Magnetic moments of YNi2Si (P63/mmc)

The starting structure is that of YRh2Si (P63/mmc), with Rh replaced by Ni.

VASP relaxed the atoms and the lattice in PBE, with PBE PAW potentials (Si, Ni_pv, Y_sv), a 520 eV cutoff, Gaussian smearing of 0.1 eV and 6×6×2 k-points along the computed cell's own vectors. The spins are collinear and spin–orbit coupling is left out, so no moment has an orbital part. An atom's moment is the part within a sphere round it, so the atoms' moments needn't add up to the cell's.

Computing times, on virtual CPUs of a shared Intel Xeon server
Method | k-points | Work | Runs | Total CPU time
PBE (VASP) | 6×6×2 | 1 cell of 24 atoms, relaxed | 4 | 4.3 h
A total includes any relaxation, mostly from another method's geometry, and further runs for band edges, spin states, other properties or references, whose cells and meshes can differ.

The PBE formation energy is against the pure elements, each relaxed by the same method, and has no fitted corrections. In a test on known compounds, such values lay typically 0.05 eV per atom from measured enthalpies, and over 0.18 in one case of ten. It doesn't show whether the crystal is stable against other compounds.

The crystal is hexagonal (P63/mmc). Its 24-atom cell in POSCAR format:
YNi2Si
1.0
5.1766 0 0
-2.5883 4.4831 0
0 0 15.2829
Si Ni Y
6 12 6
Direct
0.3333 0.6667 0.75
0 0 0
0 0 0.75
0 0 0.25
0.6667 0.3333 0.25
0 0 0.5
0.3336 0.1668 0.3683
0.3336 0.1668 0.1317
0.8332 0.1668 0.3683
0.1668 0.8332 0.8683
0.6664 0.8332 0.8683
0.1668 0.3336 0.8683
0.1668 0.3336 0.6317
0.1668 0.8332 0.6317
0.8332 0.1668 0.1317
0.8332 0.6664 0.1317
0.6664 0.8332 0.6317
0.8332 0.6664 0.3683
0.3333 0.6667 0.4616
0.3333 0.6667 0.0384
0.6667 0.3333 0.5384
0.3333 0.6667 0.25
0.6667 0.3333 0.9616
0.6667 0.3333 0.75

Spin moments in μB, in the same order of atoms:
PBE: 0.00 0.00 0.00 0.00 0.00 0.00 0.00 0.00 0.00 0.00 0.00 0.00 0.00 0.00 0.00 0.00 0.00 0.00 0.00 0.00 0.00 0.00 0.00 0.00

Net spin moment of the 24-atom cell: PBE gives 0.00 μB
Formation energy: PBE gives −0.681 eV/atom
Volume: PBE gives 14.78 Å³ per atom

In PBE the state given has no atom with a moment of 0.1 μB or more, and no gap or one of under 0.1 eV. Its spins started with sizes of 1.5 μB on Ni. The crystal was first relaxed from a start with parallel spins, and two other patterns of signs were then tried at that geometry. Both ended with much the same moments as the first. An order that wasn't tried may lie lower. The relaxation kept the symmetry of the atoms and their starting spins. Any distortions of under 0.02 Å were then averaged out.